Orthorhombic TaNiGe from first principles

The starting structure is Materials Project mp-22636.

Method
VASP relaxed the atoms and the lattice in PBE, with PBE PAW potentials (Ni_pv, Ge_d, Ta_pv), a 520 eV cutoff, Gaussian smearing of 0.1 eV and 4×7×4 k-points along the computed cell's own vectors. The spins are collinear and spin–orbit coupling is left out, so no moment has an orbital part. An atom's moment is the part within a sphere round it, so the atoms' moments needn't add up to the cell's.

Computing times, on virtual CPUs of a shared server
Method | k-points | Work | Runs | Total CPU time
PBE (VASP) | 4×7×4 | 1 cell of 12 atoms, relaxed | 7 | 5 h
A total includes any relaxation, mostly from another method's geometry, and further runs for band edges, spin states, other properties or references, whose cells and meshes can differ.

The PBE formation energy is against the pure elements, each relaxed by the same method, and has no fitted corrections. In a test on known compounds, such values lay typically 0.05 eV per atom from measured enthalpies, and over 0.18 in one case of ten. It doesn't show whether the crystal is stable against other compounds.

Results
Net spin moment of the 12-atom cell: PBE gives 0.00 μB
Formation energy: PBE gives −0.424 eV/atom
Volume: PBE gives 14.29 Å³ per atom

In PBE the state given has no atom with a moment of 0.1 μB or more, and no gap or one of under 0.1 eV. Its spins started with sizes of 1.5 μB on Ni. The crystal was first relaxed from a start with parallel spins, and two other patterns of signs were then tried at that geometry. Both ended with much the same moments as the first. An order that wasn't tried may lie lower. The relaxation kept the symmetry of the atoms and their starting spins. Any distortions of under 0.02 Å were then averaged out.

Structure
The crystal is orthorhombic (Pnma). Its 12-atom cell in POSCAR format:
TaNiGe
1.0
6.2909 0 0
0 3.7813 0
0 0 7.2079
Ni Ge Ta
4 4 4
Direct
0.8378 0.75 0.4277
0.1622 0.25 0.5723
0.3378 0.75 0.0723
0.6622 0.25 0.9277
0.7169 0.75 0.1147
0.7831 0.25 0.6147
0.2831 0.25 0.8853
0.2169 0.75 0.3853
0.5161 0.25 0.3233
0.0161 0.25 0.1767
0.9839 0.75 0.8233
0.4839 0.75 0.6767

Spin moments in μB, in the same order of atoms:
PBE: 0.00 0.00 0.00 0.00 0.00 0.00 0.00 0.00 0.00 0.00 0.00 0.00